Na3ScP2O8 (C2/m)

This crystal was derived from Na3InP2O8 (C2/m) by replacing In by Sc.

How was it computed?
The geometry is from r2SCAN (our DFT code, 500 eV cutoff) under symmetry constraints. Single-point runs followed with the hybrid HSE06 (our DFT code). Values from PBEsol (our DFT code) follow a separate relaxation.

Computing times, on virtual CPUs of a shared AMD EPYC server
Method | k-points | One run
r2SCAN (our DFT code) | 6×6×4 | 54 s on 1 CPU
PBEsol (our DFT code) | 6×6×4 | 32 s on 1 CPU
r2SCAN+D3(BJ)-ATM (our DFT code) | 6×6×4 | 40 s on 1 CPU
mTASK (VASP) | 6×6×4 | not given
M08-SO (VASP) | 3×3×2 | not given
HSE06 (our DFT code) | 3×3×2 | 47 s on 1 CPU
HSE06+BSE (VASP) | 6×6×4 | not given
One run is the wall time to compute the 14-atom cell from scratch, at fixed geometry with those k-points, plus any analysis of its bands, orbitals and charges, which differs between methods. The time of a method with +BSE in its name includes its semilocal bands and screening, but not the run whose gap it borrows.

The formation energy's elemental references include orthorhombic P.

What does the calculation predict?
Band gap (eV): r2SCAN gives 4.85, HSE06 gives 6.34, PBEsol gives 4.34
Formation energy (eV/atom): r2SCAN gives −2.749, PBEsol gives −2.587
Volume per atom (Å³): r2SCAN gives 11.77, PBEsol gives 11.84
Mean static permittivity: r2SCAN gives 13.7, PBEsol gives 14.0

In r2SCAN the gap is direct; the valence edge is mainly O p; the conduction edge is mainly Sc d. M08-SO typically makes a semiconductor's gap 1.7 eV too wide. The hybrid M08-SO in the program VASP disagrees on the band gap, giving 9.47 eV. Excitons were added by the Bethe-Salpeter equation (HSE06+BSE, in VASP), on PBEsol bands moved rigidly to the gap of HSE06. In tests, such excitons' binding energies lay up to 35% above those of published calculations. The ions are held still. In a polar crystal their screening weakens the real binding, at times severalfold if it is well under 1 eV. The equation's k-mesh and limited bands can put its refractive index 5% off, or 10% near the absorption edge. HSE06's gap is often 1 to 3 eV too narrow in a wide-gap crystal, and about 1 eV in a thin film, which puts the excitons too low by as much, and an index up to 15% too high. In HSE06+BSE, the lowest direct exciton's binding energy is 1.30 eV, the lowest bright exciton's energy is 5.35 eV and the mean refractive index at 589 nm is 1.71. The binding energy counts from the smallest direct gap, and that exciton is dark or weak.

What is known of its stability?
At 0 K, r2SCAN finds no imaginary vibration at the zone centre.

Where are the atoms?
The crystal is monoclinic (C2/m). Its primitive cell in POSCAR format:
Na3ScP2O8
1.0
4.3216 -2.7244 -0.0174
4.3216 2.7244 -0.0174
-0.049 0 6.9961
O Na P Sc
8 3 2 1
Direct
0.2346 0.2346 0.4433
0.7654 0.7654 0.5567
0.2566 0.2566 0.0873
0.7434 0.7434 0.9127
0.7778 0.3164 0.7132
0.2222 0.6836 0.2868
0.6836 0.2222 0.2868
0.3164 0.7778 0.7132
0 0 0
0.311 0.311 0.7729
0.689 0.689 0.2271
0.3462 0.3462 0.2732
0.6538 0.6538 0.7268
0 0 0.5